Tetragonal W3As4 from first principles

This crystal was modelled from W3Si4 (I4/mmm) by replacing Si by As.

Structure relaxed by r2SCAN in our DFT code. Relaxed separately: the hybrid HSE06 (our DFT code), PBEsol (our DFT code) and the machine-learned potential PET-OMAD-S.

Computing times, on virtual CPUs of a shared AMD EPYC server
Method | k-points | One run
r2SCAN (our DFT code) | 11×11×11 | 74 s on 1 CPU
r2SCAN (VASP) | 11×11×11 | not given
PBEsol (our DFT code) | 11×11×11 | 48 s on 1 CPU
MN12-L (VASP) | 11×11×11 | not given
r2SCAN+SOC (our DFT code) | 11×11×11 | 2.1 min on 2 CPUs
HISS+SOC (our DFT code) | 6×6×6 | 2.7 min on 12 CPUs
HSE06 (our DFT code) | 10×10×10 | 38 s on 16 CPUs
PET-OMAD-S | n/a | under 1 s on 1 CPU
One run is the wall time to compute the 7-atom cell from scratch, at fixed geometry with those k-points, plus any analysis of its bands, orbitals and charges, which differs between methods.

A machine-learned potential finds that this structure, once disturbed, distorts and gains at least 41 meV per atom. HSE06 tends to make a metal's bands too wide and its moments too large, so a GGA is often nearer to measurement. The density of states is a broadened average over interpolated bands, and can be 20% or more from the value at the Fermi level itself.

The crystal is tetragonal (I4/mmm). Its primitive cell in extended XYZ format, in Å:
7
Lattice="0 -3.2836 0 -3.2836 0 0 1.6418 -1.6418 -10.4954" pbc="T T T"
As -1.642 -1.642 -7.216
As 0 -3.284 -3.28
As -1.642 -1.642 -1.389
As 0 -3.284 -9.107
W 0 0 0
W -1.642 -1.642 -4.334
W 0 -3.284 -6.162

At 0 K, PBEsol finds no imaginary vibration at the zone centre, though PET-OMAD-S finds it unstable, with imaginary vibration in a supercell of 28 atoms (down to 88i cm⁻¹). In r2SCAN it is unstable against its elements.

Property | r2SCAN | HSE06 | PBEsol | PET-OMAD-S
Formation energy (eV/atom) | 0.219 | 0.182 | 0.104 | 0.127
Volume per atom (Å³) | 16.17 | 15.70 | 15.76 | 15.71
Bulk modulus (GPa) | n/a | n/a | 159 | 159
Density of states at E_F (states/eV per atom) | 0.52 | 0.52 | 0.56 | n/a
Highest phonon at Γ (cm⁻¹) | n/a | n/a | 239 | 257

It has no band gap in r2SCAN, and the states at the Fermi level are mainly W d. It has none in HSE06 either.